Relaxed structures: VAl3

In VAl3, a fraction x of the V atoms was replaced by Ta. Every composition used one cell of 8 atoms with 2 of these sites, and the atoms and the lattice relaxed.

TaVAl6 (Cmmm), relaxed in PBE (GPAW):
{"group": "Cmmm", "cell": {"a": 5.406, "b": 8.461, "c": 5.407}, "sites": [["Al", "2b", 0, 0.5, 0], ["Al", "2d", 0, 0, 0.5], ["Al", "8m", 0.25, 0.25, 0.2525], ["Ta", "2a", 0, 0, 0], ["V", "2c", 0, 0.5, 0.5]]}
